Relaxed structures: RbUCuS3

In RbUCuS3, one Cu atom in 6 was replaced by Zn or Pb. All runs used one cell of 36 atoms, in which the atoms and the lattice relaxed.

RbUCuS3 (Cmcm), spin-polarized, relaxed in PBEsol:
{"group": "Cmcm", "cell": {"a": 3.896, "b": 14.479, "c": 10.112}, "sites": [["Cu", "4c", 0, 0.4673, 0.75], ["Rb", "4c", 0, 0.2583, 0.25], ["S", "4c", 0, 0.058, 0.75], ["S", "8f", 0, 0.3808, 0.5615], ["U", "4a", 0, 0, 0]]}

RbUCuS3 (Cmcm), spin-polarized, relaxed in r2SCAN:
{"group": "Cmcm", "cell": {"a": 3.999, "b": 14.546, "c": 10.367}, "sites": [["Cu", "4c", 0, 0.4652, 0.75], ["Rb", "4c", 0, 0.2584, 0.25], ["S", "4c", 0, 0.0557, 0.75], ["S", "8f", 0, 0.3816, 0.5622], ["U", "4a", 0, 0, 0]]}

Zn substituting for Cu in RbUCuS3 (Cmcm), 1 in 6, spin-polarized, relaxed in PBEsol:
{"group": "Amm2", "cell": {"a": 10.161, "b": 11.716, "c": 14.508}, "sites": [["Cu", "2b", 0.5, 0, 0.8014], ["Cu", "4d", 0, 0.1657, 0.3672], ["Cu", "4e", 0.5, 0.1657, 0.3003], ["Rb", "2a", 0, 0, 0.5893], ["Rb", "2b", 0.5, 0, 0.0758], ["Rb", "4d", 0, 0.1676, 0.0925], ["Rb", "4e", 0.5, 0.1659, 0.5751], ["S", "2a", 0, 0, 0.2758], ["S", "2b", 0.5, 0, 0.3909], ["S", "4c", 0.1883, 0, 0.954], ["S", "4c", 0.3119, 0, 0.7151], ["S", "4d", 0, 0.1689, 0.7746], ["S", "4e", 0.5, 0.1672, 0.8918], ["S", "8f", 0.1885, 0.1667, 0.4527], ["S", "8f", 0.3126, 0.1656, 0.2133], ["U", "4c", 0.2501, 0, 0.3332], ["U", "8f", 0.2532, 0.169, 0.8326], ["Zn", "2a", 0, 0, 0.8652]]}

Pb substituting for Cu in RbUCuS3 (Cmcm), 1 in 6, spin-polarized, relaxed in PBEsol:
{"group": "Amm2", "cell": {"a": 10.116, "b": 11.889, "c": 14.681}, "sites": [["Cu", "2b", 0.5, 0, 0.8013], ["Cu", "4d", 0, 0.1612, 0.3667], ["Cu", "4e", 0.5, 0.1648, 0.3035], ["Pb", "2a", 0, 0, 0.86], ["Rb", "2a", 0, 0, 0.5906], ["Rb", "2b", 0.5, 0, 0.0791], ["Rb", "4d", 0, 0.1576, 0.084], ["Rb", "4e", 0.5, 0.1686, 0.5766], ["S", "2a", 0, 0, 0.2766], ["S", "2b", 0.5, 0, 0.3936], ["S", "4c", 0.2305, 0, 0.9611], ["S", "4c", 0.308, 0, 0.7191], ["S", "4d", 0, 0.1999, 0.7591], ["S", "4e", 0.5, 0.1686, 0.8887], ["S", "8f", 0.1885, 0.1658, 0.4516], ["S", "8f", 0.3127, 0.1642, 0.2179], ["U", "4c", 0.2503, 0, 0.3347], ["U", "8f", 0.2496, 0.1701, 0.8336]]}

Pb substituting for Cu in RbUCuS3 (Cmcm), 1 in 6, spin-polarized, relaxed in r2SCAN:
{"group": "Amm2", "cell": {"a": 10.427, "b": 12.295, "c": 14.696}, "sites": [["Cu", "2b", 0.5, 0, 0.7992], ["Cu", "4d", 0, 0.1592, 0.3713], ["Cu", "4e", 0.5, 0.1638, 0.3018], ["Pb", "2a", 0, 0, 0.8514], ["Rb", "2a", 0, 0, 0.5886], ["Rb", "2b", 0.5, 0, 0.0758], ["Rb", "4d", 0, 0.1584, 0.0862], ["Rb", "4e", 0.5, 0.1667, 0.5763], ["S", "2a", 0, 0, 0.2811], ["S", "2b", 0.5, 0, 0.3914], ["S", "4c", 0.2124, 0, 0.9582], ["S", "4c", 0.3094, 0, 0.7202], ["S", "4d", 0, 0.2028, 0.7657], ["S", "4e", 0.5, 0.1682, 0.888], ["S", "8f", 0.1884, 0.1649, 0.4527], ["S", "8f", 0.3163, 0.1624, 0.2166], ["U", "4c", 0.2503, 0, 0.335], ["U", "8f", 0.2539, 0.1748, 0.8324]]}
